Relaxed structures: WMo2S6

One point defect at a time was put into a sheet of WMo2S6: W vacancy; Mo-on-W antisite; W-on-Mo antisite. The perfect cell has 36 atoms. Its lattice was held, and the atoms relaxed.

A neutral W vacancy in a sheet of WMo2S6, 36-atom cell, relaxed in PBEsol (GPAW):
35
Lattice="10.887 0 0 -5.4435 9.4284 0 0 0 16.131" pbc="T T F"
S 3.606 0.041 6.51
S 0.887 1.536 6.495
S 6.373 1.578 6.509
S -1.768 3.143 6.51
S 3.669 3.143 6.495
S 0.887 4.749 6.495
S 6.373 4.708 6.509
S 3.606 6.245 6.51
S -1.82 6.308 6.509
S 6.334 7.841 6.509
S 0.891 7.873 6.509
S 3.624 9.406 6.509
Mo 1.774 0.025 8.066
Mo 7.258 0 8.066
Mo -0.865 1.549 8.066
Mo 4.535 1.619 8.066
W 7.295 3.143 8.066
Mo -0.865 4.737 8.066
Mo 4.535 4.666 8.066
Mo -3.629 6.286 8.066
Mo 1.774 6.261 8.066
W 4.518 7.825 8.066
W -0.926 7.889 8.066
S 3.606 0.041 9.622
S 0.887 1.536 9.637
S 6.373 1.578 9.623
S -1.768 3.143 9.622
S 3.669 3.143 9.637
S 0.887 4.749 9.637
S 6.373 4.708 9.623
S 3.606 6.245 9.622
S -1.82 6.308 9.623
S 6.334 7.841 9.623
S 0.891 7.873 9.623
S 3.624 9.406 9.623

A neutral W-on-Mo antisite in a sheet of WMo2S6, 36-atom cell, relaxed in PBEsol (GPAW):
36
Lattice="10.887 0 0 -5.4435 9.4284 0 0 0 16.131" pbc="T T F"
S 3.629 -0.001 6.501
S 0.903 1.572 6.503
S 6.351 1.572 6.501
S 3.628 3.143 6.501
S 9.07 3.144 6.503
S 0.908 4.712 6.503
S 6.354 4.718 6.503
S -1.812 6.287 6.503
S 3.631 6.285 6.503
S -4.537 7.859 6.503
S 0.909 7.853 6.503
S 3.628 9.427 6.503
Mo 1.811 0.002 8.066
W 4.536 1.571 8.066
Mo 9.976 1.571 8.066
W 1.81 3.14 8.066
W 7.258 3.148 8.066
Mo -0.907 4.714 8.066
Mo 4.54 4.716 8.066
Mo -3.627 6.289 8.066
Mo 1.816 6.283 8.066
W -0.903 7.855 8.066
W 4.536 7.857 8.066
Mo 1.814 9.424 8.066
S 3.629 -0.001 9.63
S 0.903 1.572 9.629
S 6.351 1.572 9.63
S 3.628 3.143 9.63
S 9.07 3.144 9.628
S 0.908 4.712 9.628
S 6.354 4.718 9.629
S -1.812 6.287 9.628
S 3.631 6.285 9.628
S -4.537 7.859 9.628
S 0.909 7.853 9.629
S 3.628 9.427 9.628
